Computed properties of Ga3PBiSb (Imm2)

This crystal was derived from Ga3PAsSb (Imm2; itself made from GaP by substitution) by replacing As by Bi.

The geometry is from PBE (VASP, 520 eV cutoff) under symmetry constraints. Values from the machine-learned potential PET-OMat-S follow a separate relaxation.

Computing times, on virtual CPUs of a shared server
Method | k-points | One run
PBE (VASP) | 9×9×9 | 2.6 min on 6 CPUs
PET-OMat-S | n/a | under 1 s on 1 CPU
One run is the wall time to compute the 6-atom cell from scratch, at fixed geometry with those k-points, plus any analysis of its bands, orbitals and charges, which differs between methods.

The density of states is a broadened average over interpolated bands, and can be 20% or more from the value at the Fermi level itself. The orbitals' densities at the program's own Fermi level add up to more than the PBE density of states. Two such values in three are over 10% too low, and some by half. The formation energy's elemental references include orthorhombic P.

The crystal is orthorhombic (Imm2). Its primitive cell in POSCAR format:
Ga3PBiSb
1.0
0 -4.2723 0
-4.2718 0 0
2.1359 -2.1361 -9.1328
P Ga Bi Sb
1 3 1 1
Direct
0.0852 0.4148 0.8295
0.0149 0.9851 0.9702
0.6555 0.3445 0.6889
0.3295 0.6705 0.341
0.422 0.078 0.1559
0.7428 0.7572 0.5145

Property | PBE | PET-OMat-S
Formation energy (eV/atom) | −0.109 | −0.096
Volume per atom (Å³) | 27.78 | 27.84
Bulk modulus (GPa) | n/a | 47
Density of states at E_F (states/eV per atom) | 0.06 | n/a

It has no band gap in PBE.

At 0 K, PET-OMat-S finds no imaginary vibration in a supercell of 24 atoms.